Relaxed structures: Hf3TaS2Te5Se

In Hf3TaS2Te5Se, a fraction x of the Hf atoms was replaced by Ti. Every composition used one cell of 12 atoms with 3 of these sites, and the atoms and the lattice relaxed.

Hf2TiTaS2Te5Se (Pm), relaxed in rVV10:
{"group": "Pm", "cell": {"a": 9.139, "b": 3.74, "c": 9.574, "beta": 91.03}, "sites": [["Hf", "1a", 0.7511, 0, 0.2437], ["Hf", "1b", 0.4957, 0.5, 0.9964], ["S", "1a", 0.303, 0, 0.0117], ["S", "1a", 0.6917, 0, 0.9828], ["Se", "1a", 0.7931, 0, 0.5297], ["Ta", "1b", 0.9929, 0.5, 0.5087], ["Te", "1a", 0.2191, 0, 0.4647], ["Te", "1b", 0.0231, 0.5, 0.8007], ["Te", "1b", 0.4732, 0.5, 0.6979], ["Te", "1b", 0.519, 0.5, 0.3008], ["Te", "1b", 0.987, 0.5, 0.2031], ["Ti", "1a", 0.251, 0, 0.76]]}

HfTi2TaS2Te5Se (Pm), relaxed in rVV10:
{"group": "Pm", "cell": {"a": 9.073, "b": 3.692, "c": 9.511, "beta": 91.49}, "sites": [["Hf", "1b", 0.5014, 0.5, 0.0039], ["S", "1a", 0.3029, 0, 0.015], ["S", "1a", 0.6969, 0, 0.9903], ["Se", "1a", 0.7888, 0, 0.5244], ["Ta", "1b", 0.9877, 0.5, 0.4959], ["Te", "1a", 0.22, 0, 0.462], ["Te", "1b", 0.0213, 0.5, 0.7953], ["Te", "1b", 0.4757, 0.5, 0.701], ["Te", "1b", 0.528, 0.5, 0.3057], ["Te", "1b", 0.9758, 0.5, 0.1978], ["Ti", "1a", 0.2518, 0, 0.7626], ["Ti", "1a", 0.7497, 0, 0.2461]]}

Ti3TaS2Te5Se (Pm), relaxed in rVV10:
{"group": "Pm", "cell": {"a": 9.001, "b": 3.649, "c": 9.436, "beta": 92.25}, "sites": [["S", "1a", 0.3135, 0, 0.0221], ["S", "1a", 0.6885, 0, 0.9856], ["Se", "1a", 0.7843, 0, 0.5215], ["Ta", "1b", 0.9841, 0.5, 0.4898], ["Te", "1a", 0.2211, 0, 0.4673], ["Te", "1b", 0.0232, 0.5, 0.795], ["Te", "1b", 0.4805, 0.5, 0.7098], ["Te", "1b", 0.5224, 0.5, 0.2982], ["Te", "1b", 0.9755, 0.5, 0.1921], ["Ti", "1a", 0.2588, 0, 0.7756], ["Ti", "1a", 0.7439, 0, 0.237], ["Ti", "1b", 0.5044, 0.5, 0.0061]]}
